Crystal record: Ti2Nb2CN3 (I4/mmm)

This crystal was built from TiNbN2 (P4/mmm; itself made from NbN by substitution) by replacing 25% of the N by C in an ordered pattern.

We optimised the atoms and lattice with plane-wave LDA in VASP, keeping the symmetry. For comparison we relaxed it with the machine-learned potential PET-OMat-S.

Computing times, on virtual CPUs of a shared server
Method | k-points | One run
LDA (VASP) | 9×9×9 | 2.3 min on 1 CPU
MS2 (VASP) | 9×9×9 | 6.9 min on 2 CPUs
PET-OMat-S | n/a | under 1 s on 1 CPU
One run is the wall time to compute the 8-atom cell from scratch, at fixed geometry with those k-points, plus any analysis of its bands, orbitals and charges, which differs between methods.

The density of states is a broadened average over interpolated bands, and can be 20% or more from the value at the Fermi level itself. The formation energy's elemental references include diamond-cubic C.

The crystal is tetragonal (I4/mmm). Its primitive cell in POSCAR format:
Ti2Nb2CN3
1.0
-3.0437 3.0437 0
-3.0437 -3.0437 0
3.0437 0 4.2847
C N Ti Nb
1 3 2 2
Direct
0 0 0
0.5 0.5 0
0.25 0.75 0.5
0.75 0.25 0.5
0.2457 0.2457 0.4914
0.7543 0.7543 0.5086
0 0.5 0
0.5 0 0

Formation energy (eV/atom): LDA gives −1.582, PET-OMat-S gives −1.210
Volume per atom (Å³): LDA gives 9.92, PET-OMat-S gives 10.54
Bulk modulus (GPa): PET-OMat-S gives 276
Density of states within 0.4 eV of E_F (states/eV per atom): LDA gives 0.41

It has no band gap in LDA, and the states at the Fermi level are mainly Ti d and Nb d.

At 0 K, PET-OMat-S finds no imaginary vibration in a supercell of 64 atoms. Its LDA energy of mixing from TiNbN2 and TiNbC2 in the P4/mmm structure is −26 meV/atom.